Tetragonal Li2CdV2O7 from first principles

The starting structure is that of Li2CaTa2O7 (I4/mmm), with Ta replaced by V, and Ca replaced by Cd.

Method
VASP relaxed the atoms and the lattice in PBE+U, with PBE PAW potentials (Li_sv, O, V_pv, Cd), a 520 eV cutoff, Gaussian smearing of 0.05 eV, U = 3.25 eV on V d and 6×6×6 k-points along the computed cell's own vectors. r2SCAN was run once at that geometry, with no U, from the same starting spins. The spins are collinear and spin–orbit coupling is left out, so no moment has an orbital part. An atom's moment is the part within a sphere round it, so the atoms' moments needn't add up to the cell's.

Computing times, on virtual CPUs of a shared server
Method | k-points | Work | Runs | Total CPU time
PBE+U (VASP) | 6×6×6 | 1 cell of 12 atoms, relaxed | 6 | 84 min
r2SCAN (VASP) | 6×6×6 | 1 cell of 12 atoms, fixed geometry | 1 | 13 min
A total includes any relaxation, mostly from another method's geometry, and further runs for band edges, spin states, other properties or references, whose cells and meshes can differ.

A machine-learned potential finds that the relaxed structure, once disturbed, distorts and gains about 83 meV per atom or more. The PBE+U formation energy is against the pure elements, each relaxed by the same method but with no U on V. It includes the fitted corrections of Wang et al. (2021) that the Materials Project uses: −0.687 eV for each O and −1.700 eV for each V. In a test on known compounds, such values lay typically 0.05 eV per atom from measured enthalpies, and over 0.18 in one case of ten. It doesn't show whether the crystal is stable against other compounds.

Structure
The crystal is tetragonal (I4/mmm). Its 12-atom cell in extended XYZ format, in Å:
12
Lattice="0 -3.782 0 -3.782 0 0 1.891 -1.891 -8.8071" pbc="T T T"
Li -1.891 -3.782 -4.404
Li 0 -1.891 -4.404
O -1.891 -3.782 -6.956
O -1.891 -1.891 -3.771
O -1.891 -3.782 -1.851
O 0 -1.891 -1.851
O 0 -3.782 -5.036
O 0 -1.891 -6.956
O -1.891 -1.891 0
V 0 -3.782 -6.813
V -1.891 -1.891 -1.994
Cd 0 0 0

Spin moments in μB, in the same order of atoms:
PBE+U: 0.00 0.00 0.00 0.00 0.00 0.00 0.00 0.00 0.00 0.00 0.00 0.00
r2SCAN: 0.00 0.00 0.00 0.00 0.00 0.00 0.00 0.00 0.00 0.00 0.00 0.00

Results
Net spin moment of the 12-atom cell: PBE+U gives 0.00 μB, r2SCAN gives 0.00 μB
Formation energy: PBE+U gives −2.119 eV/atom
Volume: PBE+U gives 10.50 Å³ per atom

In PBE+U the state given has no atom with a moment of 0.1 μB or more, and a gap at the computed k-points. Its spins started with sizes of 3 μB on V. The crystal was first relaxed from a start with parallel spins, and two other patterns of signs were then tried at that geometry. Both ended with much the same moments as the first. An order that wasn't tried may lie lower. The relaxation kept the symmetry of the atoms and their starting spins. Any distortions of under 0.02 Å were then averaged out.